Computed properties of Ta2AlB6 (R-3m)

Ta2AlB6 was built from AlB2 (P6/mmm) by replacing 66.7% of the Al by Ta in an ordered pattern.

We optimised the atoms and lattice with plane-wave PBEsol in Quantum ESPRESSO, keeping the symmetry. For comparison we relaxed it with the machine-learned potential PET-OMAD-S.

Computing times, on virtual CPUs of a shared server
Method | k-points | One run
PBEsol (Quantum ESPRESSO) | 8×8×8 | 3.2 min on 1 CPU
PET-OMAD-S | n/a | under 1 s on 1 CPU
One run is the wall time to compute the 9-atom cell from scratch, at fixed geometry with those k-points, plus any analysis of its bands, orbitals and charges, which differs between methods.

The thermal expansion is from quasi-harmonic theory to first order, for the perfect crystal. Against 85 measured crystals, PBEsol's mean coefficient was typically 8% off in insulators and 12% in metals, mostly too low, and one time in ten a quarter off or more. The phonons were computed in supercells, with k-meshes of their own and a smearing of 0.3 eV. The learned potential's expansion is only a rough guide: typically 10% off PBEsol's, and at times a third or more. A metal's electrons add a small part, which the learned potential leaves out. The heat capacity is that of harmonic phonons and any free electrons at the static lattice, with the work of expansion. Against 97 measured crystals, PBEsol's heat capacity was typically 1.5% off, and one time in ten 5% or more.

The crystal is trigonal (R-3m). Its primitive cell in fractional coordinates:
a, b, c = 4.516, 4.516, 4.516 Å; α, β, γ = 70.8°, 70.8°, 70.8°
B 0.5 0.1641 0.8359
B 0.8359 0.5 0.1641
B 0.1641 0.8359 0.5
B 0.1641 0.5 0.8359
B 0.5 0.8359 0.1641
B 0.8359 0.1641 0.5
Al 0 0 0
Ta 0.3337 0.3337 0.3337
Ta 0.6663 0.6663 0.6663

Method | Formation energy (eV/atom) | Volume per atom (Å³) | Mean linear thermal expansion coefficient at 300 K (10⁻⁶/K) | Heat capacity at constant pressure at 300 K (J/(K·mol of atoms))
PBEsol | −0.497 | 8.85 | 6.81 | 16.4
PET-OMAD-S | n/a | 8.90 | 7.47 | 16.7

It has no band gap in PBEsol, and the states at the Fermi level are mainly Ta d and B p.

At 0 K, PBEsol finds no imaginary vibration at the zone centre.